Relaxed structures: MgFeO2

In MgFeO2, every Fe atom was replaced by Mn or Co. Each began in the structure of MgFeO2, and the atoms and the lattice relaxed within its symmetry.

MgFeO2 (P4/mmm), spin-polarized, unstable to distortion according to a learned potential, relaxed in PBEsol (GPAW):
{"group": "P4/mmm", "cell": {"a": 3.739, "c": 2.843}, "sites": [["Fe", "1a", 0, 0, 0], ["Mg", "1d", 0.5, 0.5, 0.5], ["O", "2f", 0, 0.5, 0]]}

MgMnO2 (P4/mmm), held on the lattice of MgFeO2, spin-polarized, relaxed in PBEsol (GPAW):
{"group": "P4/mmm", "cell": {"a": 3.739, "c": 2.843}, "sites": [["Mg", "1d", 0.5, 0.5, 0.5], ["Mn", "1a", 0, 0, 0], ["O", "2f", 0, 0.5, 0]]}
